Computed properties of ZrRuFeSn (P-43m)

This crystal was built from ZrRuFeSn (F-43m) by rearranging the Fe and Ru atoms into a pattern of space group P-43m.

How was it computed?
We optimised the atoms and lattice with plane-wave r2SCAN in our DFT code, keeping the symmetry. We then ran the hybrid HSE06 (our DFT code) on the result. For comparison we relaxed it with PBEsol (our DFT code).

Computing times, on virtual CPUs of a shared AMD EPYC server
Method | k-points | One run
r2SCAN (our DFT code) | 5×5×5 | 57 s on 1 CPU
r2SCAN (GPAW) | 5×5×5 | not given
PBEsol (our DFT code) | 5×5×5 | 39 s on 1 CPU
r2SCAN (our DFT code, second run) | 5×5×5 | 31 s on 1 CPU
MS0 (VASP) | 5×5×5 | not given
HSE06 (our DFT code) | 5×5×5 | 2.9 min on 8 CPUs
sX-LDA (VASP) | 3×3×3 | not given
PBEsol+DMFT (w2dynamics) | 6×6×6 | not given
One run is the wall time to compute the 16-atom cell from scratch, at fixed geometry with those k-points, plus any analysis of its bands, orbitals and charges, which differs between methods. DMFT's k-points and times are for primitive cells, which can have fewer atoms, and one run covers its bands and all the iterations of its loop.

The properties listed below are for a state with no moment on Fe.

Where are the atoms?
The crystal is cubic (P-43m). Its primitive cell in extended XYZ format, in Å:
16
Lattice="0 -6.3271 0 0 0 6.3271 -6.3271 0 0" pbc="T T T"
Fe -1.582 -1.582 4.745
Fe -4.745 -1.582 1.582
Fe -4.745 -4.745 4.745
Fe -4.745 -1.582 4.745
Ru -1.582 -4.745 1.582
Ru -4.745 -4.745 1.582
Ru -1.582 -4.745 4.745
Ru -1.582 -1.582 1.582
Zr -6.303 -0.024 6.303
Zr -3.187 -0.024 3.187
Zr -3.187 -3.14 6.303
Zr -6.303 -3.14 3.187
Sn -3.19 -3.137 3.19
Sn -6.3 -3.137 6.3
Sn -6.3 -0.027 3.19
Sn -3.19 -0.027 6.3

What does the calculation predict?
Property | r2SCAN | HSE06 | PBEsol
Band gap (eV) | 0.13 | 1.14 | 0.00
Formation energy (eV/atom) | −0.325 | n/a | −0.433
Volume per atom (Å³) | 15.83 | n/a | 15.53
Bulk modulus (GPa) | n/a | n/a | 200

The r2SCAN gap is so narrow that the bands may be crossed or inverted. Dynamical mean-field theory (PBEsol+DMFT in w2dynamics; U = 6.6 eV and J = 0.82 eV on Fe d; U = 4.7 eV and J = 0.62 eV on Ru d) describes the paramagnet at 600 K. Such results depend on U and J. The paramagnet is a Fermi liquid. It has a mass enhancement of 1.6 and no large unscreened d moment.

What is known of its stability?
At 0 K, PBEsol finds no imaginary vibration at the zone centre.